Relaxed structures: Cu3Al

In Cu3Al, every Al atom was replaced by Ga, Ag, In or Sn. Each began in the structure of Cu3Al, and the atoms and the lattice relaxed within its symmetry.

Cu3Al (I4/mmm), relaxed in SG4 (VASP):
{"group": "I4/mmm", "cell": {"a": 3.605, "c": 7.398}, "sites": [["Al", "2b", 0, 0, 0.5], ["Cu", "2a", 0, 0, 0], ["Cu", "4d", 0, 0.5, 0.25]]}

Cu3Al (I4/mmm), relaxed in r2SCAN+rVV10 (our DFT code):
{"group": "I4/mmm", "cell": {"a": 3.587, "c": 7.418}, "sites": [["Al", "2b", 0, 0, 0.5], ["Cu", "2a", 0, 0, 0], ["Cu", "4d", 0, 0.5, 0.25]]}

Cu3Al (I4/mmm), relaxed in HSE12 (our DFT code):
{"group": "I4/mmm", "cell": {"a": 3.686, "c": 7.343}, "sites": [["Al", "2b", 0, 0, 0.5], ["Cu", "2a", 0, 0, 0], ["Cu", "4d", 0, 0.5, 0.25]]}

Cu3Al (I4/mmm), relaxed in HSE06 (our DFT code):
{"group": "I4/mmm", "cell": {"a": 3.689, "c": 7.331}, "sites": [["Al", "2b", 0, 0, 0.5], ["Cu", "2a", 0, 0, 0], ["Cu", "4d", 0, 0.5, 0.25]]}

Cu3Ga (I4/mmm), relaxed in r2SCAN (our DFT code):
{"group": "I4/mmm", "cell": {"a": 3.658, "c": 7.257}, "sites": [["Cu", "2a", 0, 0, 0], ["Cu", "4d", 0, 0.5, 0.25], ["Ga", "2b", 0, 0, 0.5]]}

Cu3Ga (I4/mmm), relaxed in PBEsol (our DFT code):
{"group": "I4/mmm", "cell": {"a": 3.64, "c": 7.25}, "sites": [["Cu", "2a", 0, 0, 0], ["Cu", "4d", 0, 0.5, 0.25], ["Ga", "2b", 0, 0, 0.5]]}

Cu3Ga (I4/mmm), relaxed in r2SCAN+rVV10 (our DFT code):
{"group": "I4/mmm", "cell": {"a": 3.644, "c": 7.224}, "sites": [["Cu", "2a", 0, 0, 0], ["Cu", "4d", 0, 0.5, 0.25], ["Ga", "2b", 0, 0, 0.5]]}

Cu3Ga (I4/mmm), relaxed in HSE12 (our DFT code):
{"group": "I4/mmm", "cell": {"a": 3.713, "c": 7.308}, "sites": [["Cu", "2a", 0, 0, 0], ["Cu", "4d", 0, 0.5, 0.25], ["Ga", "2b", 0, 0, 0.5]]}

Cu3Ag (I4/mmm), relaxed in r2SCAN (our DFT code):
{"group": "I4/mmm", "cell": {"a": 3.725, "c": 7.46}, "sites": [["Ag", "2b", 0, 0, 0.5], ["Cu", "2a", 0, 0, 0], ["Cu", "4d", 0, 0.5, 0.25]]}

Cu3Ag (I4/mmm), relaxed in HSE12 (our DFT code):
{"group": "I4/mmm", "cell": {"a": 3.777, "c": 7.585}, "sites": [["Ag", "2b", 0, 0, 0.5], ["Cu", "2a", 0, 0, 0], ["Cu", "4d", 0, 0.5, 0.25]]}

Cu3In (I4/mmm), relaxed in r2SCAN+rVV10 (our DFT code):
{"group": "I4/mmm", "cell": {"a": 3.867, "c": 7.288}, "sites": [["Cu", "2a", 0, 0, 0], ["Cu", "4d", 0, 0.5, 0.25], ["In", "2b", 0, 0, 0.5]]}

Cu3In (I4/mmm), relaxed in HSE12 (our DFT code):
{"group": "I4/mmm", "cell": {"a": 3.954, "c": 7.311}, "sites": [["Cu", "2a", 0, 0, 0], ["Cu", "4d", 0, 0.5, 0.25], ["In", "2b", 0, 0, 0.5]]}

Cu3In (I4/mmm), relaxed in HSE06 (our DFT code):
{"group": "I4/mmm", "cell": {"a": 3.952, "c": 7.321}, "sites": [["Cu", "2a", 0, 0, 0], ["Cu", "4d", 0, 0.5, 0.25], ["In", "2b", 0, 0, 0.5]]}

Cu3Sn (I4/mmm), relaxed in SG4 (VASP):
{"group": "I4/mmm", "cell": {"a": 3.834, "c": 7.523}, "sites": [["Cu", "2a", 0, 0, 0], ["Cu", "4d", 0, 0.5, 0.25], ["Sn", "2b", 0, 0, 0.5]]}

Cu3Sn (I4/mmm), relaxed in HSE12 (our DFT code):
{"group": "I4/mmm", "cell": {"a": 3.941, "c": 7.43}, "sites": [["Cu", "2a", 0, 0, 0], ["Cu", "4d", 0, 0.5, 0.25], ["Sn", "2b", 0, 0, 0.5]]}

Cu3Sn (I4/mmm), relaxed in LDA (SIESTA):
{"group": "I4/mmm", "cell": {"a": 3.817, "c": 7.374}, "sites": [["Cu", "2a", 0, 0, 0], ["Cu", "4d", 0, 0.5, 0.25], ["Sn", "2b", 0, 0, 0.5]]}

Cu3In (I4/mmm), held on the lattice of Cu3Al, relaxed in r2SCAN (our DFT code):
{"group": "I4/mmm", "cell": {"a": 3.603, "c": 7.428}, "sites": [["Cu", "2a", 0, 0, 0], ["Cu", "4d", 0, 0.5, 0.25], ["In", "2b", 0, 0, 0.5]]}

Cu3In (I4/mmm), held on the lattice of Cu3Al, relaxed in PBEsol (our DFT code):
{"group": "I4/mmm", "cell": {"a": 3.592, "c": 7.411}, "sites": [["Cu", "2a", 0, 0, 0], ["Cu", "4d", 0, 0.5, 0.25], ["In", "2b", 0, 0, 0.5]]}

Cu3In (I4/mmm), held on the lattice of Cu3Al, relaxed in r2SCAN+rVV10 (our DFT code):
{"group": "I4/mmm", "cell": {"a": 3.588, "c": 7.414}, "sites": [["Cu", "2a", 0, 0, 0], ["Cu", "4d", 0, 0.5, 0.25], ["In", "2b", 0, 0, 0.5]]}

Cu3In (I4/mmm), held on the lattice of Cu3Al, relaxed in HSE12 (our DFT code):
{"group": "I4/mmm", "cell": {"a": 3.686, "c": 7.341}, "sites": [["Cu", "2a", 0, 0, 0], ["Cu", "4d", 0, 0.5, 0.25], ["In", "2b", 0, 0, 0.5]]}

Cu3In (I4/mmm), held on the lattice of Cu3Al, relaxed in HSE06 (our DFT code):
{"group": "I4/mmm", "cell": {"a": 3.689, "c": 7.332}, "sites": [["Cu", "2a", 0, 0, 0], ["Cu", "4d", 0, 0.5, 0.25], ["In", "2b", 0, 0, 0.5]]}
